Ti3WAl4 (C2/m)

Ti3WAl4 was built from Ti3TaAl4 (C2/m; itself made from TiAl by substitution) by replacing Ta by W.

The DFT code relaxed the cell in r2SCAN, with the DFT code's soft PAW datasets, plane waves to 500 eV, Gaussian smearing of 0.1 eV. A copy was also relaxed with the hybrid HSE06.

Computing times, on virtual CPUs of a shared AMD EPYC server
Method | k-points | One run
r2SCAN | 8×8×8 | 90 s on 1 CPU
r2SCAN+SOC | 8×8×8 | 1.8 min on 2 CPUs
HSE06 | 7×7×7 | 89 s on 4 CPUs
HISS | 7×7×7 | 70 s on 4 CPUs
One run is the wall time to compute the 8-atom cell from scratch, at fixed geometry with those k-points, plus any analysis of its bands, orbitals and charges, which differs between methods.

The resistivity is only the part that phonons cause in a perfect, ordered crystal, by the Boltzmann equation with harmonic phonons and no thermal expansion. In tests, half of 74 compounds measured 1.1 to 2 times r2SCAN's value, or 1.2 to 2.1 times PBEsol's, in part from their defects. A quarter measured more, carbides often several times as much, and a few about a third less than was computed. Spin-orbit coupling is left out, and can matter with W: in tests with Ta, W, Re, Ir and Pt, leaving it out put the resistivity 4 to 36% low. The mean over directions is the inverse of the mean conductivity, and is near a polycrystal's value. HSE06 tends to make a metal's bands too wide and its moments too large, so a GGA is often nearer to measurement.

Method | Formation energy (eV/atom) | Volume per atom (Å³) | Resistivity from phonons at 300 K (mean over directions), in μΩ cm
r2SCAN | −0.363 | 15.68 | 22.6
HSE06 | −0.356 | 15.65 | n/a

It has no band gap in r2SCAN, and the states at the Fermi level are mainly Ti d. It has none in HSE06 or HISS either. The force field EAM disagrees on the volume per atom, giving 17.37 Å³.

At 0 K, r2SCAN finds no imaginary vibration in a supercell of 64 atoms.

data_Ti3WAl4
_symmetry_space_group_name_H-M 'C2/m'
_symmetry_Int_Tables_number 12
_cell_length_a 9.881
_cell_length_b 5.541
_cell_length_c 4.928
_cell_angle_alpha 90
_cell_angle_beta 111.55
_cell_angle_gamma 90
loop_
_atom_site_label
_atom_site_fract_x
_atom_site_fract_y
_atom_site_fract_z
Al1 0 0.2524 0
Al2 0.25 0.25 0.5
Ti1 0.2512 0 0.0076
Ti2 0 0 0.5
W1 0 0.5 0.5